Relaxed structures: Sn3SiGe4

Biaxial strain was applied to Sn3SiGe4 in the (11-20) plane. Positive strain is tensile. Indices refer to the conventional cell of the ordered crystal (P3m1). The atoms and the rest of the lattice relaxed, so that the only stress is the imposed one.

Sn3SiGe4 (P3m1), relaxed in PBE:
{"group": "P3m1", "cell": {"a": 4.26, "c": 14.185}, "sites": [["Ge", "1a", 0, 0, 0.1175], ["Ge", "1a", 0, 0, 0.3935], ["Ge", "1a", 0, 0, 0.5696], ["Ge", "1b", "1/3", "2/3", 0.1708], ["Si", "1b", "1/3", "2/3", 0.3444], ["Sn", "1a", 0, 0, 0.9289], ["Sn", "1c", "2/3", "1/3", 0.6369], ["Sn", "1c", "2/3", "1/3", 0.8382]]}

Sn3SiGe4 (P3m1), -0.5% biaxial strain in the (11-20) plane, relaxed in PBE:
{"group": "Cm", "cell": {"a": 7.342, "b": 4.297, "c": 14.114, "beta": 90.0}, "sites": [["Ge", "2a", 0.0007, 0, 0.1175], ["Ge", "2a", 0.3367, 0, 0.1705], ["Ge", "2a", 0.4992, 0.5, 0.3933], ["Ge", "2a", 0.4997, 0.5, 0.57], ["Si", "2a", 0.3346, 0, 0.3447], ["Sn", "2a", 0.0005, 0, 0.9285], ["Sn", "2a", 0.1639, 0.5, 0.8388], ["Sn", "2a", 0.1646, 0.5, 0.6367]]}

Sn3SiGe4 (P3m1), -1% biaxial strain in the (11-20) plane, relaxed in PBE:
{"group": "Cm", "cell": {"a": 7.305, "b": 4.312, "c": 14.043, "beta": 90.0}, "sites": [["Ge", "2a", 0.0011, 0, 0.1181], ["Ge", "2a", 0.3381, 0, 0.1704], ["Ge", "2a", 0.4992, 0.5, 0.3929], ["Ge", "2a", 0.4994, 0.5, 0.5699], ["Si", "2a", 0.3356, 0, 0.345], ["Sn", "2a", 0.0007, 0, 0.9288], ["Sn", "2a", 0.1626, 0.5, 0.8387], ["Sn", "2a", 0.1633, 0.5, 0.6363]]}

Sn3SiGe4 (P3m1), -1.5% biaxial strain in the (11-20) plane, relaxed in PBE:
{"group": "Cm", "cell": {"a": 7.268, "b": 4.325, "c": 13.973, "beta": 90.0}, "sites": [["Ge", "2a", 0.0012, 0, 0.1183], ["Ge", "2a", 0.339, 0, 0.1702], ["Ge", "2a", 0.4994, 0.5, 0.5699], ["Ge", "2a", 0.4995, 0.5, 0.3926], ["Si", "2a", 0.3366, 0, 0.3452], ["Sn", "2a", 0.0008, 0, 0.9288], ["Sn", "2a", 0.1614, 0.5, 0.8388], ["Sn", "2a", 0.1622, 0.5, 0.6361]]}

Sn3SiGe4 (P3m1), -1.5% biaxial strain in the (11-20) plane, other dimensions held, relaxed in PBE:
{"group": "Cm", "cell": {"a": 7.268, "b": 4.26, "c": 13.973, "beta": 90.0}, "sites": [["Ge", "2a", 0.0009, 0, 0.1182], ["Ge", "2a", 0.3372, 0, 0.1705], ["Ge", "2a", 0.499, 0.5, 0.3926], ["Ge", "2a", 0.4994, 0.5, 0.5695], ["Si", "2a", 0.335, 0, 0.3451], ["Sn", "2a", 0.0008, 0, 0.9292], ["Sn", "2a", 0.1637, 0.5, 0.8383], ["Sn", "2a", 0.1641, 0.5, 0.6365]]}
